Relaxed structures: NaNO3

In NaNO3, every O atom was replaced by S or Se. Each began in the structure of NaNO3, and the atoms and the lattice relaxed within its symmetry.

NaNO3 (R-3c), relaxed in PBEsol (Quantum ESPRESSO):
{"group": "R-3c", "cell": {"a": 5.117, "c": 16.548}, "sites": [["N", "6a", 0, 0, 0.25], ["Na", "6b", 0, 0, 0], ["O", "18e", 0, 0.2457, 0.25]]}

NaNS3 (R-3c), unstable to distortion according to a learned potential, relaxed in PBEsol (Quantum ESPRESSO) (doubtful):
{"group": "R-3c", "cell": {"a": 6.75, "c": 13.858}, "sites": [["N", "6a", 0, 0, 0.25], ["Na", "6b", 0, 0, 0], ["S", "18e", 0, 0.2493, 0.25]]}
